Relaxed structures: Ta3SbO10

A uniaxial stress strained Ta3SbO10 along [001]. Positive strain is tensile. Indices refer to the conventional cell of the ordered crystal (Pmm2). The atoms and the rest of the lattice relaxed, so that the only stress is the imposed one.

Ta3SbO10 (Pmm2), -1.2% uniaxial strain along [001], relaxed in PBEsol (VASP):
{"group": "Pmm2", "cell": {"a": 3.854, "b": 3.878, "c": 12.871}, "sites": [["O", "1a", 0, 0, 0.312], ["O", "1a", 0, 0, 0.684], ["O", "1a", 0, 0, 0.999], ["O", "1b", 0, 0.5, 0.1863], ["O", "1b", 0, 0.5, 0.5008], ["O", "1b", 0, 0.5, 0.8159], ["O", "1c", 0.5, 0, 0.1476], ["O", "1c", 0.5, 0, 0.8453], ["O", "1d", 0.5, 0.5, 0.352], ["O", "1d", 0.5, 0.5, 0.6487], ["Sb", "1a", 0, 0, 0.1485], ["Ta", "1a", 0, 0, 0.8545], ["Ta", "1b", 0, 0.5, 0.3552], ["Ta", "1b", 0, 0.5, 0.6501]]}

Ta3SbO10 (Pmm2), +1.2% uniaxial strain along [001], relaxed in PBEsol (VASP):
{"group": "Pmm2", "cell": {"a": 3.827, "b": 3.853, "c": 13.184}, "sites": [["O", "1a", 0, 0, 0.001], ["O", "1a", 0, 0, 0.3136], ["O", "1a", 0, 0, 0.6895], ["O", "1b", 0, 0.5, 0.1522], ["O", "1b", 0, 0.5, 0.8549], ["O", "1c", 0.5, 0, 0.1867], ["O", "1c", 0.5, 0, 0.4994], ["O", "1c", 0.5, 0, 0.8111], ["O", "1d", 0.5, 0.5, 0.3544], ["O", "1d", 0.5, 0.5, 0.6462], ["Sb", "1a", 0, 0, 0.853], ["Ta", "1a", 0, 0, 0.1434], ["Ta", "1c", 0.5, 0, 0.3519], ["Ta", "1c", 0.5, 0, 0.6428]]}

Ta3SbO10 (Pmm2), +2.4% uniaxial strain along [001], relaxed in PBEsol (VASP):
{"group": "Pmm2", "cell": {"a": 3.803, "b": 3.853, "c": 13.34}, "sites": [["O", "1a", 0, 0, 0.001], ["O", "1a", 0, 0, 0.3127], ["O", "1a", 0, 0, 0.6898], ["O", "1b", 0, 0.5, 0.151], ["O", "1b", 0, 0.5, 0.8562], ["O", "1c", 0.5, 0, 0.1876], ["O", "1c", 0.5, 0, 0.4994], ["O", "1c", 0.5, 0, 0.8101], ["O", "1d", 0.5, 0.5, 0.356], ["O", "1d", 0.5, 0.5, 0.6454], ["Sb", "1a", 0, 0, 0.8537], ["Ta", "1a", 0, 0, 0.1423], ["Ta", "1c", 0.5, 0, 0.3529], ["Ta", "1c", 0.5, 0, 0.6417]]}

Ta3SbO10 (Pmm2), +2.4% uniaxial strain along [001], other dimensions held, relaxed in PBEsol (VASP):
{"group": "Pmm2", "cell": {"a": 3.853, "b": 3.854, "c": 13.34}, "sites": [["O", "1a", 0, 0, 0.0013], ["O", "1a", 0, 0, 0.3135], ["O", "1a", 0, 0, 0.6893], ["O", "1b", 0, 0.5, 0.152], ["O", "1b", 0, 0.5, 0.856], ["O", "1c", 0.5, 0, 0.1871], ["O", "1c", 0.5, 0, 0.4994], ["O", "1c", 0.5, 0, 0.8105], ["O", "1d", 0.5, 0.5, 0.355], ["O", "1d", 0.5, 0.5, 0.6462], ["Sb", "1a", 0, 0, 0.853], ["Ta", "1a", 0, 0, 0.1428], ["Ta", "1c", 0.5, 0, 0.3519], ["Ta", "1c", 0.5, 0, 0.642]]}
